Relaxed structures: SiO2

One point defect at a time was put into SiO2: O vacancy (site 2 of 8); C interstitial. The perfect cell has 24 atoms. Its lattice was held, and the atoms relaxed.

A neutral O vacancy (site 2 of 8) in SiO2 (P1), 24-atom cell, relaxed in PBEsol (our DFT code):
23
Lattice="2.703 -3.3885 -6.2698 3.7662 -3.5265 5.741 -3.3725 -6.9488 0.0797" pbc="T T T"
O 2.741 -6.882 -4.141
O 0.341 -7.86 -3.678
O 0.693 -5.235 -3.69
Si 1.388 -6.671 -3.278
O 1.686 -6.708 -1.694
O 4.918 -7.899 -0.41
Si 6.228 -6.94 -0.394
Si 1.276 -6.797 -0.123
O 3.207 -9.904 0.047
O -0.016 -7.797 0.033
O 2.427 -12.455 0.308
O 0.987 -5.265 0.387
Si 3.77 -8.461 0.589
O 2.55 -7.397 0.702
Si -1.094 -8.601 0.996
Si 2.825 -11.108 1.095
O -2.402 -7.619 1.086
Si 1.36 -3.94 1.282
O 1.6 -10.59 2.005
O -0.31 -8.775 2.449
O 2.508 -4.404 2.371
Si 0.277 -10.258 2.86
O 0.65 -10.309 4.426

A neutral O vacancy (site 2 of 8) in SiO2 (P1), 24-atom cell, relaxed in r2SCAN (VASP):
23
Lattice="2.697 -3.3775 -6.2554 3.755 -3.5196 5.729 -3.3654 -6.9328 0.0829" pbc="T T T"
O 2.741 -6.863 -4.123
O 0.346 -7.829 -3.676
O 0.696 -5.225 -3.688
Si 1.392 -6.65 -3.265
O 1.673 -6.688 -1.686
O 4.902 -7.875 -0.399
Si 6.208 -6.923 -0.392
Si 1.267 -6.779 -0.12
O -0.018 -7.778 0.038
O 3.191 -9.877 0.062
O 2.425 -12.428 0.316
O 0.979 -5.256 0.394
Si 3.756 -8.436 0.591
O 2.537 -7.381 0.696
Si -1.095 -8.58 0.993
Si 2.815 -11.085 1.098
O -2.4 -7.606 1.078
Si 1.352 -3.933 1.278
O 1.601 -10.572 2.014
O -0.307 -8.764 2.435
O 2.505 -4.386 2.357
Si 0.281 -10.236 2.86
O 0.633 -10.286 4.422

A neutral C interstitial in SiO2 (P1), 24-atom cell, relaxed in PBEsol (our DFT code):
25
Lattice="2.703 -3.3885 -6.2698 3.7662 -3.5265 5.741 -3.3725 -6.9488 0.0797" pbc="T T T"
O 2.577 -7.402 -4.242
O 0.098 -7.868 -3.495
C 1.028 -5.14 -3.476
Si 1.441 -6.988 -3.176
O 1.381 -4.234 -2.733
O 1.934 -7.215 -1.653
O 4.908 -7.782 -0.453
Si 6.193 -6.792 -0.51
Si 1.344 -7.024 -0.153
O -0.003 -7.917 -0.061
O 3.401 -9.887 0.12
O 2.38 -12.313 0.19
O 0.995 -5.488 0.198
O 1.565 -2.922 0.265
Si 3.858 -8.396 0.623
Si -1.19 -8.462 0.893
O 2.532 -7.486 0.853
O -2.389 -7.374 0.966
Si 2.763 -11.038 1.094
Si 1.231 -4.235 1.179
O 1.461 -10.424 1.82
O 2.451 -4.449 2.246
O -0.552 -8.775 2.369
Si 0.141 -10.222 2.726
O 0.551 -10.229 4.285

A neutral C interstitial in SiO2 (P1), 24-atom cell, relaxed in r2SCAN (VASP):
25
Lattice="2.697 -3.3775 -6.2554 3.755 -3.5196 5.729 -3.3654 -6.9328 0.0829" pbc="T T T"
O 2.571 -7.384 -4.231
O 0.1 -7.843 -3.495
C 1.028 -5.141 -3.477
Si 1.441 -6.977 -3.167
O 1.404 -4.223 -2.747
O 1.921 -7.194 -1.649
Si 6.173 -6.774 -0.503
O 4.902 -7.771 -0.434
Si 1.343 -7.006 -0.152
O 0.001 -7.894 -0.048
O 3.376 -9.865 0.132
O 2.364 -12.289 0.203
O 1 -5.476 0.2
O 1.553 -2.905 0.278
Si 3.846 -8.382 0.622
O 2.53 -7.47 0.841
Si -1.188 -8.433 0.894
O -2.38 -7.349 0.958
Si 2.744 -11.017 1.098
Si 1.222 -4.223 1.173
O 1.456 -10.404 1.835
O 2.441 -4.424 2.235
O -0.549 -8.757 2.36
Si 0.139 -10.195 2.731
O 0.529 -10.203 4.285
